Crystal record: Sn4Ge6S2Te5Se3 (Pm)

This crystal was derived from Sn2Ge3SSe4 (R3m; itself made from GeSe by substitution) by replacing 62.5% of the Se by Te in an ordered pattern.

How was it computed?
PBEsol: plane-wave DFT (GPAW), gave the structure
optB86b-vdW: plane-wave DFT (VASP), relaxed for itself

Computing times, on virtual CPUs of a shared AMD EPYC server
Method | k-points | One run
PBEsol (GPAW) | 5×3×1 | 5.7 min on 2 CPUs
optB86b-vdW (VASP) | 5×3×1 | not given
r2SCAN (VASP) | 5×3×1 | not given
MVS (VASP) | 5×3×1 | not given
HSE06 (VASP) | 3×2×1 | not given
One run is the wall time to compute the 20-atom cell from scratch, at fixed geometry with those k-points, plus any analysis of its bands, orbitals and charges, which differs between methods.

Spin-orbit coupling is left out of the properties listed below, though the crystal holds Te. The formation energy's elemental references include the S8 molecule. Optical values are for the mean permittivity over polarisations, from direct transitions, broadened by 0.1 eV or more, and lack excitons, local fields and phonons. They have a k-mesh of their own, which can leave them a few per cent off. The onset of absorption is not the band gap. In tests on known crystals, it was typically 23% too low in PBEsol and 8% too low in r2SCAN.

Where are the atoms?
The crystal is monoclinic (Pm). Its primitive cell in POSCAR format:
Sn4Ge6S2Te5Se3
1.0
2.0602 0 3.5684
6.1744 -0.0012 -3.5648
2.0552 17.3484 -1.1866
S Ge Te Se Sn
2 6 5 3 4
Direct
0.5 0.1964 0.9104
0 0.6902 0.9022
0 0.4105 0.8084
0.5 0.891 0.8093
0.5 0.69 0.3856
0 0.2228 0.3844
0 0.6177 0.1937
0.5 0.0873 0.1917
0.5 0.5941 0.7175
0 0.0914 0.7238
0 0.4998 0.4963
0 0.8983 0.3027
0 0.2954 0.1075
0.5 0.0021 0.4931
0.5 0.3984 0.3056
0.5 0.7925 0.1151
0 0.006 0.9872
0.5 0.5064 0.9842
0.5 0.2836 0.5942
0 0.826 0.587

What does the calculation predict?
Property | PBEsol | optB86b-vdW
Band gap (eV) | 0.00 | 0.14
Formation energy (eV/atom) | −0.232 | −0.290
Volume per atom (Å³) | 25.48 | 26.75
Onset of strong absorption (10 per μm), in eV | n/a | 0.86

It has no band gap in PBEsol. The hybrid MN12-SX in the program VASP has no result, as it failed a test of convergence.

What is known of its stability?
Its PBEsol energy of mixing from Sn2Ge3SSe4 and Sn2Ge3STe4 in the R3m structure is +14 meV/atom.